Orthorhombic La2Pt2Al from first principles

La2Pt2Al was derived from Er2Ni2Al (Immm) by replacing Er by La, then replacing Ni by Pt.

Our DFT code relaxed the cell in r2SCAN, with our DFT code's soft PAW datasets, plane waves to 500 eV, Gaussian smearing of 0.1 eV. A copy was also relaxed with the hybrid HSE06 (our DFT code), PBEsol (our DFT code) and the machine-learned potential MACE-MPA-0.

Computing times, on virtual CPUs of a shared AMD EPYC server
Method | k-points | One run
r2SCAN (our DFT code) | 11×11×11 | 1.7 min on 1 CPU
r2SCAN (VASP) | 11×11×11 | not given
PBEsol (our DFT code) | 11×11×11 | 78 s on 1 CPU
r2SCAN+rVV10 (VASP) | 11×11×11 | not given
MS-B86bl (VASP) | 11×11×11 | not given
HSE06 (our DFT code) | 9×9×9 | 76 s on 8 CPUs
HISS (our DFT code) | 9×9×9 | 46 s on 8 CPUs
MACE-MPA-0 | n/a | under 1 s on 1 CPU
One run is the wall time to compute the 5-atom cell from scratch, at fixed geometry with those k-points, plus any analysis of its bands, orbitals and charges, which differs between methods.

HSE06 tends to make a metal's bands too wide and its moments too large, so a GGA is often nearer to measurement. The density of states is a broadened average over interpolated bands, and can be 20% or more from the value at the Fermi level itself.

Property | r2SCAN | HSE06 | PBEsol | MACE-MPA-0
Formation energy (eV/atom) | −1.118 | −1.167 | −1.010 | −1.067
Volume per atom (Å³) | 23.07 | 23.01 | 22.32 | 23.36
Bulk modulus (GPa) | n/a | 99 | 105 | 89
Density of states at E_F (states/eV per atom) | 0.70 | 0.53 | 0.73 | n/a
Shear modulus (GPa) | n/a | 33 | 32 | 27
Debye temperature from elasticity (K) | n/a | 215 | 208 | 192
Highest phonon at Γ (cm⁻¹) | 279 | 271 | 291 | 269

It has no band gap in r2SCAN. It has none in HSE06 or HISS either.

At 0 K, r2SCAN finds no imaginary vibration at the zone centre.

data_La2Pt2Al
_symmetry_space_group_name_H-M 'Immm'
_symmetry_Int_Tables_number 71
_cell_length_a 4.404
_cell_length_b 5.757
_cell_length_c 9.1
_cell_angle_alpha 90
_cell_angle_beta 90
_cell_angle_gamma 90
loop_
_atom_site_label
_atom_site_fract_x
_atom_site_fract_y
_atom_site_fract_z
Al1 0.5 0 0
Pt1 0 0.2546 0
La1 0 0 0.3013